Relaxed structures: FeCoPd2

In FeCoPd2, every Pd atom was replaced by Mn or Pt. Each began in the structure of FeCoPd2, and the atoms and the lattice relaxed within its symmetry.

FeCoMn2 (Fm-3m), held on the lattice of FeCoPd2, spin-polarized, relaxed in PBEsol (VASP):
{"group": "Fm-3m", "cell": {"a": 5.945}, "sites": [["Co", "4b", 0, 0, 0.5], ["Fe", "4a", 0, 0, 0], ["Mn", "8c", 0.25, 0.25, 0.25]]}
